Relaxed structures: Sr2Cu3O5

In Sr2Cu3O5, every Cu atom was replaced by Fe, Pd or Cd. Each began in the structure of Sr2Cu3O5, and the atoms and the lattice relaxed within its symmetry.

Sr2Cu3O5 (Cmmm), relaxed in r2SCAN (our DFT code):
{"group": "Cmmm", "cell": {"a": 3.911, "b": 19.353, "c": 3.472}, "sites": [["Cu", "2c", 0, 0.5, 0.5], ["Cu", "4j", 0, 0.301, 0.5], ["O", "2d", 0, 0, 0.5], ["O", "4j", 0, 0.2034, 0.5], ["O", "4j", 0, 0.3986, 0.5], ["Sr", "4i", 0, 0.1013, 0]]}

Sr2Cu3O5 (Cmmm), relaxed in BEEF-vdW (VASP):
{"group": "Cmmm", "cell": {"a": 3.995, "b": 19.749, "c": 3.526}, "sites": [["Cu", "2c", 0, 0.5, 0.5], ["Cu", "4j", 0, 0.3007, 0.5], ["O", "2d", 0, 0, 0.5], ["O", "4j", 0, 0.203, 0.5], ["O", "4j", 0, 0.3985, 0.5], ["Sr", "4i", 0, 0.1013, 0]]}

Sr2Cu3O5 (Cmmm), relaxed in r2SCAN+rVV10 (our DFT code):
{"group": "Cmmm", "cell": {"a": 3.902, "b": 19.312, "c": 3.441}, "sites": [["Cu", "2c", 0, 0.5, 0.5], ["Cu", "4j", 0, 0.301, 0.5], ["O", "2d", 0, 0, 0.5], ["O", "4j", 0, 0.2033, 0.5], ["O", "4j", 0, 0.3987, 0.5], ["Sr", "4i", 0, 0.1013, 0]]}

Sr2Cu3O5 (Cmmm), relaxed in HSE06 (our DFT code) (doubtful: it relaxed to a cell whose proportions differ from the given one's by over 8%):
{"group": "Cmmm", "cell": {"a": 3.799, "b": 20.498, "c": 3.454}, "sites": [["Cu", "2c", 0, 0.5, 0.5], ["Cu", "4j", 0, 0.2991, 0.5], ["O", "2d", 0, 0, 0.5], ["O", "4j", 0, 0.2068, 0.5], ["O", "4j", 0, 0.3885, 0.5], ["Sr", "4i", 0, 0.0991, 0]]}

Sr2Fe3O5 (Cmmm), spin-polarized, relaxed in PBEsol (our DFT code) (doubtful):
{"group": "Cmmm", "cell": {"a": 3.835, "b": 19.018, "c": 3.487}, "sites": [["Fe", "2c", 0, 0.5, 0.5], ["Fe", "4j", 0, 0.3007, 0.5], ["O", "2d", 0, 0, 0.5], ["O", "4j", 0, 0.2007, 0.5], ["O", "4j", 0, 0.4, 0.5], ["Sr", "4i", 0, 0.1003, 0]]}

Sr2Fe3O5 (Cmmm), spin-polarized, relaxed in BEEF-vdW (VASP):
{"group": "Cmmm", "cell": {"a": 3.994, "b": 19.736, "c": 3.543}, "sites": [["Fe", "2c", 0, 0.5, 0.5], ["Fe", "4j", 0, 0.3001, 0.5], ["O", "2d", 0, 0, 0.5], ["O", "4j", 0, 0.2005, 0.5], ["O", "4j", 0, 0.3997, 0.5], ["Sr", "4i", 0, 0.1004, 0]]}

Sr2Fe3O5 (Cmmm), spin-polarized, relaxed in r2SCAN+rVV10 (our DFT code):
{"group": "Cmmm", "cell": {"a": 3.968, "b": 19.655, "c": 3.467}, "sites": [["Fe", "2c", 0, 0.5, 0.5], ["Fe", "4j", 0, 0.3009, 0.5], ["O", "2d", 0, 0, 0.5], ["O", "4j", 0, 0.2001, 0.5], ["O", "4j", 0, 0.4012, 0.5], ["Sr", "4i", 0, 0.1008, 0]]}

Sr2Fe3O5 (Cmmm), spin-polarized, relaxed in HSE06 (our DFT code):
{"group": "Cmmm", "cell": {"a": 4.025, "b": 19.914, "c": 3.508}, "sites": [["Fe", "2c", 0, 0.5, 0.5], ["Fe", "4j", 0, 0.3013, 0.5], ["O", "2d", 0, 0, 0.5], ["O", "4j", 0, 0.2011, 0.5], ["O", "4j", 0, 0.4002, 0.5], ["Sr", "4i", 0, 0.1012, 0]]}

Sr2Pd3O5 (Cmmm), unstable to distortion according to a learned potential, relaxed in PBEsol (our DFT code):
{"group": "Cmmm", "cell": {"a": 4.013, "b": 20.383, "c": 3.418}, "sites": [["O", "2d", 0, 0, 0.5], ["O", "4j", 0, 0.2039, 0.5], ["O", "4j", 0, 0.4012, 0.5], ["Pd", "2c", 0, 0.5, 0.5], ["Pd", "4j", 0, 0.3033, 0.5], ["Sr", "4i", 0, 0.0985, 0]]}

Sr2Pd3O5 (Cmmm), unstable to distortion according to a learned potential, relaxed in BEEF-vdW (VASP):
{"group": "Cmmm", "cell": {"a": 4.132, "b": 20.751, "c": 3.507}, "sites": [["O", "2d", 0, 0, 0.5], ["O", "4j", 0, 0.2019, 0.5], ["O", "4j", 0, 0.4004, 0.5], ["Pd", "2c", 0, 0.5, 0.5], ["Pd", "4j", 0, 0.3019, 0.5], ["Sr", "4i", 0, 0.0991, 0]]}

Sr2Pd3O5 (Cmmm), unstable to distortion according to a learned potential, relaxed in r2SCAN+rVV10 (our DFT code):
{"group": "Cmmm", "cell": {"a": 4.046, "b": 20.352, "c": 3.4}, "sites": [["O", "2d", 0, 0, 0.5], ["O", "4j", 0, 0.2024, 0.5], ["O", "4j", 0, 0.4007, 0.5], ["Pd", "2c", 0, 0.5, 0.5], ["Pd", "4j", 0, 0.3022, 0.5], ["Sr", "4i", 0, 0.0993, 0]]}

Sr2Pd3O5 (Cmmm), unstable to distortion according to a learned potential, relaxed in HSE06 (our DFT code):
{"group": "Cmmm", "cell": {"a": 4.03, "b": 20.249, "c": 3.497}, "sites": [["O", "2d", 0, 0, 0.5], ["O", "4j", 0, 0.203, 0.5], ["O", "4j", 0, 0.4012, 0.5], ["Pd", "2c", 0, 0.5, 0.5], ["Pd", "4j", 0, 0.3021, 0.5], ["Sr", "4i", 0, 0.1004, 0]]}

Sr2Cd3O5 (Cmmm), unstable to distortion according to a learned potential, relaxed in PBEsol (our DFT code):
{"group": "Cmmm", "cell": {"a": 4.388, "b": 21.256, "c": 3.358}, "sites": [["Cd", "2c", 0, 0.5, 0.5], ["Cd", "4j", 0, 0.2985, 0.5], ["O", "2d", 0, 0, 0.5], ["O", "4j", 0, 0.1947, 0.5], ["O", "4j", 0, 0.3996, 0.5], ["Sr", "4i", 0, 0.0993, 0]]}

Sr2Cd3O5 (Cmmm), unstable to distortion according to a learned potential, relaxed in BEEF-vdW (VASP):
{"group": "Cmmm", "cell": {"a": 4.514, "b": 21.712, "c": 3.462}, "sites": [["Cd", "2c", 0, 0.5, 0.5], ["Cd", "4j", 0, 0.2983, 0.5], ["O", "2d", 0, 0, 0.5], ["O", "4j", 0, 0.1944, 0.5], ["O", "4j", 0, 0.3994, 0.5], ["Sr", "4i", 0, 0.0995, 0]]}

Sr2Cd3O5 (Cmmm), unstable to distortion according to a learned potential, relaxed in r2SCAN+rVV10 (our DFT code):
{"group": "Cmmm", "cell": {"a": 4.388, "b": 21.346, "c": 3.34}, "sites": [["Cd", "2c", 0, 0.5, 0.5], ["Cd", "4j", 0, 0.2986, 0.5], ["O", "2d", 0, 0, 0.5], ["O", "4j", 0, 0.1952, 0.5], ["O", "4j", 0, 0.3996, 0.5], ["Sr", "4i", 0, 0.0994, 0]]}

Sr2Cd3O5 (Cmmm), unstable to distortion according to a learned potential, relaxed in HSE06 (our DFT code):
{"group": "Cmmm", "cell": {"a": 4.412, "b": 21.307, "c": 3.413}, "sites": [["Cd", "2c", 0, 0.5, 0.5], ["Cd", "4j", 0, 0.2989, 0.5], ["O", "2d", 0, 0, 0.5], ["O", "4j", 0, 0.1956, 0.5], ["O", "4j", 0, 0.3996, 0.5], ["Sr", "4i", 0, 0.0996, 0]]}

Sr2Fe3O5 (Cmmm), held on the lattice of Sr2Cu3O5, spin-polarized, relaxed in PBEsol (our DFT code):
{"group": "Cmmm", "cell": {"a": 3.895, "b": 19.255, "c": 3.45}, "sites": [["Fe", "2c", 0, 0.5, 0.5], ["Fe", "4j", 0, 0.3001, 0.5], ["O", "2d", 0, 0, 0.5], ["O", "4j", 0, 0.2009, 0.5], ["O", "4j", 0, 0.3987, 0.5], ["Sr", "4i", 0, 0.1007, 0]]}

Sr2Fe3O5 (Cmmm), held on the lattice of Sr2Cu3O5, spin-polarized, relaxed in BEEF-vdW (VASP):
{"group": "Cmmm", "cell": {"a": 3.995, "b": 19.748, "c": 3.526}, "sites": [["Fe", "2c", 0, 0.5, 0.5], ["Fe", "4j", 0, 0.3001, 0.5], ["O", "2d", 0, 0, 0.5], ["O", "4j", 0, 0.2006, 0.5], ["O", "4j", 0, 0.3996, 0.5], ["Sr", "4i", 0, 0.1003, 0]]}

Sr2Fe3O5 (Cmmm), held on the lattice of Sr2Cu3O5, spin-polarized, relaxed in r2SCAN+rVV10 (our DFT code):
{"group": "Cmmm", "cell": {"a": 3.902, "b": 19.312, "c": 3.441}, "sites": [["Fe", "2c", 0, 0.5, 0.5], ["Fe", "4j", 0, 0.3006, 0.5], ["O", "2d", 0, 0, 0.5], ["O", "4j", 0, 0.1989, 0.5], ["O", "4j", 0, 0.402, 0.5], ["Sr", "4i", 0, 0.1004, 0]]}

Sr2Fe3O5 (Cmmm), held on the lattice of Sr2Cu3O5, spin-polarized, relaxed in HSE06 (our DFT code) (doubtful: it relaxed to a cell whose proportions differ from the given one's by over 8%):
{"group": "Cmmm", "cell": {"a": 3.8, "b": 20.492, "c": 3.455}, "sites": [["Fe", "2c", 0, 0.5, 0.5], ["Fe", "4j", 0, 0.3021, 0.5], ["O", "2d", 0, 0, 0.5], ["O", "4j", 0, 0.2012, 0.5], ["O", "4j", 0, 0.4004, 0.5], ["Sr", "4i", 0, 0.1009, 0]]}
